Crystal record: SrSn4SeS4 (Imm2)

This crystal was derived from SrSn4Se5 (Immm) by replacing 80% of the Se by S in an ordered pattern.

How was it computed?
We optimised the atoms and lattice with plane-wave r2SCAN in our DFT code, keeping the symmetry. We then ran the hybrid HSE06 (VASP) on the result. For comparison we relaxed it with PBEsol (our DFT code).

Computing times, on virtual CPUs of a shared AMD EPYC server
Method | k-points | One run
r2SCAN (our DFT code) | 6×6×6 | 2.2 min on 1 CPU
PBEsol (our DFT code) | 6×6×6 | 75 s on 1 CPU
HSE06 (VASP) | 3×3×3 | not given
One run is the wall time to compute the 10-atom cell from scratch, at fixed geometry with those k-points, plus any analysis of its bands, orbitals and charges, which differs between methods.

A machine-learned potential finds that this structure, once disturbed, distorts and gains at least 12 meV per atom. The formation energy's elemental references include the S8 molecule.

What does the calculation predict?
Property | Method and value
Band gap (eV) | r2SCAN gives 0.34, HSE06 gives 0.51, PBEsol gives 0.04
Formation energy (eV/atom) | r2SCAN gives −0.810, PBEsol gives −0.795
Volume per atom (Å³) | r2SCAN gives 25.87, PBEsol gives 24.98
Harmonic-mean electron mass (m_e) | r2SCAN gives 0.170

In r2SCAN the gap is indirect; the valence edge is mainly S p and Sn s; the conduction edge is mainly Sn p.

What is known of its stability?
At 0 K, r2SCAN finds it unstable, with imaginary vibration at the zone centre (down to 117i cm⁻¹).

Where are the atoms?
data_SrSn4SeS4
_symmetry_space_group_name_H-M 'Imm2'
_symmetry_Int_Tables_number 44
_cell_length_a 4.182
_cell_length_b 5.912
_cell_length_c 20.927
_cell_angle_alpha 90
_cell_angle_beta 90
_cell_angle_gamma 90
loop_
_atom_site_label
_atom_site_fract_x
_atom_site_fract_y
_atom_site_fract_z
S1 0 0.5 0.0023
S2 0 0.5 0.3971
S3 0.5 0 0.1013
S4 0 0.5 0.1984
Se1 0.5 0 0.3015
Sr1 0 0 0.9989
Sn1 0 0 0.7983
Sn2 0 0 0.1975
Sn3 0 0 0.6018
Sn4 0 0 0.4029

Sr has 6 S at 2.96 to 2.99 Å.